Relaxed structures: LiTiRhSn

In LiTiRhSn, every Rh atom was replaced by Co or Ir. Each began in the structure of LiTiRhSn, and the atoms and the lattice relaxed within its symmetry.

LiTiRhSn (F-43m), relaxed in optPBE-vdW (VASP):
{"group": "F-43m", "cell": {"a": 6.312}, "sites": [["Li", "4a", 0, 0, 0], ["Rh", "4b", 0, 0, 0.5], ["Sn", "4d", 0.25, 0.25, 0.75], ["Ti", "4c", 0.25, 0.25, 0.25]]}

LiTiCoSn (F-43m), relaxed in optPBE-vdW (VASP):
{"group": "F-43m", "cell": {"a": 6.122}, "sites": [["Co", "4b", 0, 0, 0.5], ["Li", "4a", 0, 0, 0], ["Sn", "4d", 0.25, 0.25, 0.75], ["Ti", "4c", 0.25, 0.25, 0.25]]}

LiTiCoSn (F-43m), relaxed in LDA (GPAW):
{"group": "F-43m", "cell": {"a": 5.966}, "sites": [["Co", "4b", 0, 0, 0.5], ["Li", "4a", 0, 0, 0], ["Sn", "4d", 0.25, 0.25, 0.75], ["Ti", "4c", 0.25, 0.25, 0.25]]}

LiTiCoSn (F-43m), relaxed in r2SCAN (GPAW):
{"group": "F-43m", "cell": {"a": 6.071}, "sites": [["Co", "4b", 0, 0, 0.5], ["Li", "4a", 0, 0, 0], ["Sn", "4d", 0.25, 0.25, 0.75], ["Ti", "4c", 0.25, 0.25, 0.25]]}

LiTiCoSn (F-43m), relaxed in HSE06 (VASP):
{"group": "F-43m", "cell": {"a": 6.028}, "sites": [["Co", "4b", 0, 0, 0.5], ["Li", "4a", 0, 0, 0], ["Sn", "4d", 0.25, 0.25, 0.75], ["Ti", "4c", 0.25, 0.25, 0.25]]}

LiTiIrSn (F-43m), relaxed in PBEsol (Quantum ESPRESSO):
{"group": "F-43m", "cell": {"a": 6.238}, "sites": [["Ir", "4b", 0, 0, 0.5], ["Li", "4a", 0, 0, 0], ["Sn", "4d", 0.25, 0.25, 0.75], ["Ti", "4c", 0.25, 0.25, 0.25]]}

LiTiIrSn (F-43m), relaxed in optPBE-vdW (VASP):
{"group": "F-43m", "cell": {"a": 6.328}, "sites": [["Ir", "4b", 0, 0, 0.5], ["Li", "4a", 0, 0, 0], ["Sn", "4d", 0.25, 0.25, 0.75], ["Ti", "4c", 0.25, 0.25, 0.25]]}

LiTiIrSn (F-43m), relaxed in LDA (GPAW):
{"group": "F-43m", "cell": {"a": 6.186}, "sites": [["Ir", "4b", 0, 0, 0.5], ["Li", "4a", 0, 0, 0], ["Sn", "4d", 0.25, 0.25, 0.75], ["Ti", "4c", 0.25, 0.25, 0.25]]}

LiTiCoSn (F-43m), held on the lattice of LiTiRhSn, spin-polarized, relaxed in PBEsol (Quantum ESPRESSO):
{"group": "F-43m", "cell": {"a": 6.22}, "sites": [["Co", "4b", 0, 0, 0.5], ["Li", "4a", 0, 0, 0], ["Sn", "4d", 0.25, 0.25, 0.75], ["Ti", "4c", 0.25, 0.25, 0.25]]}

LiTiCoSn (F-43m), held on the lattice of LiTiRhSn, spin-polarized, relaxed in optPBE-vdW (VASP):
{"group": "F-43m", "cell": {"a": 6.312}, "sites": [["Co", "4b", 0, 0, 0.5], ["Li", "4a", 0, 0, 0], ["Sn", "4d", 0.25, 0.25, 0.75], ["Ti", "4c", 0.25, 0.25, 0.25]]}

LiTiCoSn (F-43m), held on the lattice of LiTiRhSn, spin-polarized, relaxed in LDA (GPAW):
{"group": "F-43m", "cell": {"a": 6.17}, "sites": [["Co", "4b", 0, 0, 0.5], ["Li", "4a", 0, 0, 0], ["Sn", "4d", 0.25, 0.25, 0.75], ["Ti", "4c", 0.25, 0.25, 0.25]]}

LiTiCoSn (F-43m), held on the lattice of LiTiRhSn, spin-polarized, relaxed in r2SCAN (GPAW):
{"group": "F-43m", "cell": {"a": 6.272}, "sites": [["Co", "4b", 0, 0, 0.5], ["Li", "4a", 0, 0, 0], ["Sn", "4d", 0.25, 0.25, 0.75], ["Ti", "4c", 0.25, 0.25, 0.25]]}

LiTiCoSn (F-43m), held on the lattice of LiTiRhSn, spin-polarized, relaxed in HSE06 (VASP):
{"group": "F-43m", "cell": {"a": 6.226}, "sites": [["Co", "4b", 0, 0, 0.5], ["Li", "4a", 0, 0, 0], ["Sn", "4d", 0.25, 0.25, 0.75], ["Ti", "4c", 0.25, 0.25, 0.25]]}
